Relaxed structures: Na4Au2PSb

In Na4Au2PSb, every Sb atom was replaced by As or Bi. Each began in the structure of Na4Au2PSb, and the atoms and the lattice relaxed within its symmetry.

Na4Au2PSb (Amm2), relaxed in HSE06 (our DFT code):
{"group": "Amm2", "cell": {"a": 5.857, "b": 9.031, "c": 7.254}, "sites": [["Au", "4c", 0.2519, 0, 0.6761], ["Na", "4d", 0, 0.1748, 0.9956], ["Na", "4e", 0.5, 0.1829, 0.2955], ["P", "2b", 0.5, 0, 0.9376], ["Sb", "2a", 0, 0, 0.3681]]}

Na4Au2PSb (Amm2), relaxed in PBEsol (GPAW):
{"group": "Amm2", "cell": {"a": 5.776, "b": 8.976, "c": 7.19}, "sites": [["Au", "4c", 0.2512, 0, 0.6751], ["Na", "4d", 0, 0.1756, 0.9928], ["Na", "4e", 0.5, 0.1838, 0.2996], ["P", "2b", 0.5, 0, 0.942], ["Sb", "2a", 0, 0, 0.3632]]}

Na4Au2PSb (Amm2), relaxed in PBEsol+D3(BJ)-ATM+SOC (our DFT code):
{"group": "Amm2", "cell": {"a": 5.591, "b": 8.746, "c": 7.093}, "sites": [["Au", "4c", 0.251, 0, 0.6747], ["Na", "4d", 0, 0.1766, 0.9934], ["Na", "4e", 0.5, 0.1837, 0.3006], ["P", "2b", 0.5, 0, 0.9458], ["Sb", "2a", 0, 0, 0.3568]]}

Na4Au2PSb (Amm2), relaxed in TPSS (VASP):
{"group": "Amm2", "cell": {"a": 5.814, "b": 9.071, "c": 7.319}, "sites": [["Au", "4c", 0.2517, 0, 0.6756], ["Na", "4d", 0, 0.1754, 0.9954], ["Na", "4e", 0.5, 0.1852, 0.2963], ["P", "2b", 0.5, 0, 0.9395], ["Sb", "2a", 0, 0, 0.3662]]}

Na4Au2PSb (Amm2), relaxed in HISS (our DFT code):
{"group": "Amm2", "cell": {"a": 5.836, "b": 9.042, "c": 7.277}, "sites": [["Au", "4c", 0.2521, 0, 0.676], ["Na", "4d", 0, 0.1741, 0.9969], ["Na", "4e", 0.5, 0.1826, 0.2938], ["P", "2b", 0.5, 0, 0.936], ["Sb", "2a", 0, 0, 0.3706]]}

Na4Au2PSb (Amm2), relaxed in LDA (SIESTA):
{"group": "Amm2", "cell": {"a": 5.671, "b": 8.756, "c": 7.096}, "sites": [["Au", "4c", 0.251, 0, 0.6751], ["Na", "4d", 0, 0.1779, 0.9908], ["Na", "4e", 0.5, 0.1839, 0.3038], ["P", "2b", 0.5, 0, 0.947], ["Sb", "2a", 0, 0, 0.3538]]}

Na4Au2PAs (Amm2), relaxed in PBEsol (GPAW):
{"group": "Amm2", "cell": {"a": 5.755, "b": 8.738, "c": 6.931}, "sites": [["As", "2a", 0, 0, 0.3649], ["Au", "4c", 0.2501, 0, 0.6627], ["Na", "4d", 0, 0.1799, 0.0015], ["Na", "4e", 0.5, 0.1797, 0.3038], ["P", "2b", 0.5, 0, 0.9394]]}

Na4Au2PAs (Amm2), relaxed in r2SCAN (our DFT code):
{"group": "Amm2", "cell": {"a": 5.778, "b": 8.718, "c": 6.964}, "sites": [["As", "2a", 0, 0, 0.3671], ["Au", "4c", 0.2501, 0, 0.6629], ["Na", "4d", 0, 0.1791, 0.0024], ["Na", "4e", 0.5, 0.1789, 0.3028], ["P", "2b", 0.5, 0, 0.9369]]}

Na4Au2PAs (Amm2), relaxed in PBEsol+D3(BJ)-ATM+SOC (our DFT code):
{"group": "Amm2", "cell": {"a": 5.561, "b": 8.519, "c": 6.847}, "sites": [["As", "2a", 0, 0, 0.36], ["Au", "4c", 0.2501, 0, 0.6624], ["Na", "4d", 0, 0.1798, 0.0016], ["Na", "4e", 0.5, 0.1791, 0.3043], ["P", "2b", 0.5, 0, 0.9435]]}

Na4Au2PAs (Amm2), relaxed in HISS (our DFT code):
{"group": "Amm2", "cell": {"a": 5.808, "b": 8.784, "c": 6.991}, "sites": [["As", "2a", 0, 0, 0.3721], ["Au", "4c", 0.2505, 0, 0.6626], ["Na", "4d", 0, 0.1785, 0.0061], ["Na", "4e", 0.5, 0.1786, 0.2988], ["P", "2b", 0.5, 0, 0.9332]]}

Na4Au2PBi (Amm2), relaxed in PBEsol (GPAW):
{"group": "Amm2", "cell": {"a": 5.78, "b": 9.064, "c": 7.297}, "sites": [["Au", "4c", 0.2504, 0, 0.6821], ["Bi", "2a", 0, 0, 0.3594], ["Na", "4d", 0, 0.1755, 0.9894], ["Na", "4e", 0.5, 0.1868, 0.2968], ["P", "2b", 0.5, 0, 0.9443]]}

Na4Au2PBi (Amm2), relaxed in r2SCAN (our DFT code):
{"group": "Amm2", "cell": {"a": 5.809, "b": 9.054, "c": 7.361}, "sites": [["Au", "4c", 0.2501, 0, 0.6839], ["Bi", "2a", 0, 0, 0.3622], ["Na", "4d", 0, 0.1744, 0.9905], ["Na", "4e", 0.5, 0.1865, 0.2937], ["P", "2b", 0.5, 0, 0.9417]]}

Na4Au2PBi (Amm2), relaxed in PBEsol+D3(BJ)-ATM+SOC (our DFT code):
{"group": "Amm2", "cell": {"a": 5.584, "b": 8.812, "c": 7.185}, "sites": [["Au", "4c", 0.2502, 0, 0.681], ["Bi", "2a", 0, 0, 0.3508], ["Na", "4d", 0, 0.1775, 0.9905], ["Na", "4e", 0.5, 0.1866, 0.299], ["P", "2b", 0.5, 0, 0.9483]]}

Na4Au2PBi (Amm2), relaxed in TPSS (VASP):
{"group": "Amm2", "cell": {"a": 5.817, "b": 9.154, "c": 7.423}, "sites": [["Au", "4c", 0.2508, 0, 0.6818], ["Bi", "2a", 0, 0, 0.3598], ["Na", "4d", 0, 0.1769, 0.9916], ["Na", "4e", 0.5, 0.1869, 0.2963], ["P", "2b", 0.5, 0, 0.9411]]}

Na4Au2PBi (Amm2), relaxed in HISS (our DFT code):
{"group": "Amm2", "cell": {"a": 5.838, "b": 9.122, "c": 7.383}, "sites": [["Au", "4c", 0.2512, 0, 0.6828], ["Bi", "2a", 0, 0, 0.3669], ["Na", "4d", 0, 0.1741, 0.9936], ["Na", "4e", 0.5, 0.185, 0.2911], ["P", "2b", 0.5, 0, 0.9381]]}

Na4Au2PBi (Amm2), relaxed in LDA (SIESTA):
{"group": "Amm2", "cell": {"a": 5.676, "b": 8.831, "c": 7.192}, "sites": [["Au", "4c", 0.2503, 0, 0.6811], ["Bi", "2a", 0, 0, 0.3487], ["Na", "4d", 0, 0.1785, 0.9875], ["Na", "4e", 0.5, 0.1863, 0.3026], ["P", "2b", 0.5, 0, 0.9491]]}
